Relaxed structures: CuCNS

In CuCNS, one Cu atom in 8 was replaced by Ni or Pd. All runs used one cell of 32 atoms, in which the atoms and the lattice relaxed.

CuCNS (P63mc), relaxed in r2SCAN+rVV10:
{"group": "P6_3mc", "cell": {"a": 3.752, "c": 10.914}, "sites": [["C", "2b", "1/3", "2/3", 0.2796], ["Cu", "2b", "1/3", "2/3", 0.0008], ["N", "2b", "1/3", "2/3", 0.1729], ["S", "2b", "1/3", "2/3", 0.4318]]}

Ni substituting for Cu in CuCNS (P63mc), 1 in 8, spin-polarized, relaxed in r2SCAN:
{"group": "P3m1", "cell": {"a": 7.523, "c": 10.922}, "sites": [["C", "1a", 0, 0, 0.2795], ["C", "1c", "2/3", "1/3", 0.7799], ["C", "3d", 0.001, 0.5005, 0.2791], ["C", "3d", 0.1665, 0.333, 0.7801], ["Cu", "1c", "2/3", "1/3", 0.5008], ["Cu", "3d", 0.0053, 0.5026, 0.9996], ["Cu", "3d", 0.1663, 0.3327, 0.5013], ["N", "1a", 0, 0, 0.1724], ["N", "1c", "2/3", "1/3", 0.6732], ["N", "3d", 0.002, 0.501, 0.1725], ["N", "3d", 0.1674, 0.3347, 0.6734], ["Ni", "1a", 0, 0, 0.0026], ["S", "1a", 0, 0, 0.4313], ["S", "1c", "2/3", "1/3", 0.9319], ["S", "3d", 0.0001, 0.5001, 0.4312], ["S", "3d", 0.1619, 0.3238, 0.9327]]}

Ni substituting for Cu in CuCNS (P63mc), 1 in 8, spin-polarized, relaxed in PBEsol:
{"group": "P3m1", "cell": {"a": 7.447, "c": 10.856}, "sites": [["C", "1a", 0, 0, 0.2774], ["C", "1c", "2/3", "1/3", 0.7803], ["C", "3d", 0.001, 0.5005, 0.2793], ["C", "3d", 0.1673, 0.3346, 0.7807], ["Cu", "1c", "2/3", "1/3", 0.5007], ["Cu", "3d", 0.0058, 0.5029, 0.9992], ["Cu", "3d", 0.1657, 0.3315, 0.5013], ["N", "1a", 0, 0, 0.1691], ["N", "1c", "2/3", "1/3", 0.6724], ["N", "3d", 0.0022, 0.5011, 0.1714], ["N", "3d", 0.1675, 0.335, 0.6727], ["Ni", "1a", 0, 0, 0.0013], ["S", "1a", 0, 0, 0.4309], ["S", "1c", "2/3", "1/3", 0.9336], ["S", "3d", 0.0004, 0.5002, 0.4326], ["S", "3d", 0.1608, 0.3216, 0.9346]]}

Ni substituting for Cu in CuCNS (P63mc), 1 in 8, spin-polarized, relaxed in r2SCAN+rVV10:
{"group": "P3m1", "cell": {"a": 7.45, "c": 10.922}, "sites": [["C", "1a", 0, 0, 0.2791], ["C", "1c", "2/3", "1/3", 0.7799], ["C", "3d", 0.001, 0.5005, 0.2789], ["C", "3d", 0.1667, 0.3335, 0.78], ["Cu", "1c", "2/3", "1/3", 0.5014], ["Cu", "3d", 0.0054, 0.5027, 0], ["Cu", "3d", 0.1663, 0.3327, 0.5018], ["N", "1a", 0, 0, 0.1721], ["N", "1c", "2/3", "1/3", 0.6732], ["N", "3d", 0.0021, 0.501, 0.1723], ["N", "3d", 0.1676, 0.3351, 0.6733], ["Ni", "1a", 0, 0, 0.0029], ["S", "1a", 0, 0, 0.431], ["S", "1c", "2/3", "1/3", 0.9319], ["S", "3d", 0.0001, 0.5001, 0.431], ["S", "3d", 0.1618, 0.3237, 0.9326]]}

Pd substituting for Cu in CuCNS (P63mc), 1 in 8, spin-polarized, relaxed in r2SCAN:
{"group": "P3m1", "cell": {"a": 7.582, "c": 10.991}, "sites": [["C", "1a", 0, 0, 0.2986], ["C", "1c", "2/3", "1/3", 0.7771], ["C", "3d", 0.1773, 0.3547, 0.7783], ["C", "3d", 0.501, 0.0019, 0.2764], ["Cu", "1c", "2/3", "1/3", 0.499], ["Cu", "3d", 0.0021, 0.501, 0.998], ["Cu", "3d", 0.1705, 0.3411, 0.5015], ["N", "1a", 0, 0, 0.1927], ["N", "1c", "2/3", "1/3", 0.671], ["N", "3d", 0.1784, 0.3567, 0.6722], ["N", "3d", 0.5013, 0.0026, 0.1704], ["Pd", "1a", 0, 0, 0.0029], ["S", "1a", 0, 0, 0.4497], ["S", "1c", "2/3", "1/3", 0.9286], ["S", "3d", 0.1699, 0.3398, 0.9291], ["S", "3d", 0.5004, 0.0008, 0.4278]]}

Pd substituting for Cu in CuCNS (P63mc), 1 in 8, spin-polarized, relaxed in PBEsol:
{"group": "P3m1", "cell": {"a": 7.515, "c": 10.931}, "sites": [["C", "1a", 0, 0, 0.2964], ["C", "1c", "2/3", "1/3", 0.7774], ["C", "3d", 0.1775, 0.355, 0.7785], ["C", "3d", 0.501, 0.002, 0.2768], ["Cu", "1c", "2/3", "1/3", 0.4991], ["Cu", "3d", 0.0016, 0.5008, 0.9982], ["Cu", "3d", 0.17, 0.34, 0.5013], ["N", "1a", 0, 0, 0.1893], ["N", "1c", "2/3", "1/3", 0.6702], ["N", "3d", 0.1778, 0.3557, 0.6712], ["N", "3d", 0.5012, 0.0024, 0.1696], ["Pd", "1a", 0, 0, 0.0028], ["S", "1a", 0, 0, 0.4486], ["S", "1c", "2/3", "1/3", 0.9302], ["S", "3d", 0.1695, 0.339, 0.9306], ["S", "3d", 0.5004, 0.0007, 0.4294]]}

Pd substituting for Cu in CuCNS (P63mc), 1 in 8, spin-polarized, relaxed in r2SCAN+rVV10:
{"group": "P3m1", "cell": {"a": 7.506, "c": 10.994}, "sites": [["C", "1a", 0, 0, 0.2992], ["C", "1c", "2/3", "1/3", 0.7766], ["C", "3d", 0.1774, 0.3548, 0.7782], ["C", "3d", 0.5009, 0.0019, 0.276], ["Cu", "1c", "2/3", "1/3", 0.4993], ["Cu", "3d", 0.0012, 0.5006, 0.9984], ["Cu", "3d", 0.1709, 0.3418, 0.502], ["N", "1a", 0, 0, 0.1933], ["N", "1c", "2/3", "1/3", 0.6706], ["N", "3d", 0.1786, 0.3572, 0.6721], ["N", "3d", 0.5013, 0.0026, 0.1701], ["Pd", "1a", 0, 0, 0.0048], ["S", "1a", 0, 0, 0.4501], ["S", "1c", "2/3", "1/3", 0.928], ["S", "3d", 0.1698, 0.3395, 0.9289], ["S", "3d", 0.5004, 0.0008, 0.4274]]}
